Relaxed structures: AuSbO2

In AuSbO2, every O atom was replaced by S or Se. Each began in the structure of AuSbO2, and the atoms and the lattice relaxed within its symmetry.

AuSbO2 (P4mm), unstable to distortion according to a learned potential, relaxed in PBE+D3(BJ) (VASP):
{"group": "P4mm", "cell": {"a": 3.727, "c": 4.214}, "sites": [["Au", "1b", 0.5, 0.5, 0.3261], ["O", "2c", 0, 0.5, 0.9705], ["Sb", "1a", 0, 0, 0.7329]]}
